Relaxed structures: Co2SiO4

Biaxial strain was applied to Co2SiO4 in the (110) plane. Positive strain is tensile. Indices refer to the conventional cell of the ordered crystal (Fd-3m). The atoms and the rest of the lattice relaxed, so that the only stress is the imposed one.

Co2SiO4 (Fd-3m), spin-polarized, relaxed in PBEsol (Quantum ESPRESSO):
{"group": "Fd-3m", "origin": 2, "cell": {"a": 8.062}, "sites": [["Co", "16c", 0, 0, 0], ["O", "32e", 0.0067, 0.0067, 0.7433], ["Si", "8b", 0.125, 0.125, 0.625]]}

Co2SiO4 (Fd-3m), +0.8% biaxial strain in the (110) plane, spin-polarized, relaxed in PBEsol (Quantum ESPRESSO):
{"group": "Imma", "cell": {"a": 5.655, "b": 5.746, "c": 8.126}, "sites": [["Co", "4a", 0, 0, 0], ["Co", "4d", 0.25, 0.25, 0.75], ["O", "8h", 0, 0.0148, 0.2569], ["O", "8i", 0.2373, 0.25, 0.4939], ["Si", "4e", 0, 0.25, 0.3746]]}

Co2SiO4 (Fd-3m), +1.6% biaxial strain in the (110) plane, spin-polarized, relaxed in PBEsol (Quantum ESPRESSO):
{"group": "Imma", "cell": {"a": 5.612, "b": 5.792, "c": 8.191}, "sites": [["Co", "4a", 0, 0, 0], ["Co", "4d", 0.25, 0.25, 0.75], ["O", "8h", 0, 0.0161, 0.2573], ["O", "8i", 0.2379, 0.25, 0.4943], ["Si", "4e", 0, 0.25, 0.3743]]}

Co2SiO4 (Fd-3m), +2.4% biaxial strain in the (110) plane, spin-polarized, relaxed in PBEsol (Quantum ESPRESSO):
{"group": "Imma", "cell": {"a": 5.572, "b": 5.837, "c": 8.255}, "sites": [["Co", "4a", 0, 0, 0], ["Co", "4d", 0.25, 0.25, 0.75], ["O", "8h", 0, 0.0173, 0.2578], ["O", "8i", 0.2386, 0.25, 0.4946], ["Si", "4e", 0, 0.25, 0.374]]}

Co2SiO4 (Fd-3m), +2.4% biaxial strain in the (110) plane, other dimensions held, spin-polarized, relaxed in PBEsol (Quantum ESPRESSO):
{"group": "Imma", "cell": {"a": 5.701, "b": 5.837, "c": 8.255}, "sites": [["Co", "4a", 0, 0, 0], ["Co", "4d", 0.25, 0.25, 0.75], ["O", "8h", 0, 0.0162, 0.2578], ["O", "8i", 0.237, 0.25, 0.4935], ["Si", "4e", 0, 0.25, 0.3746]]}
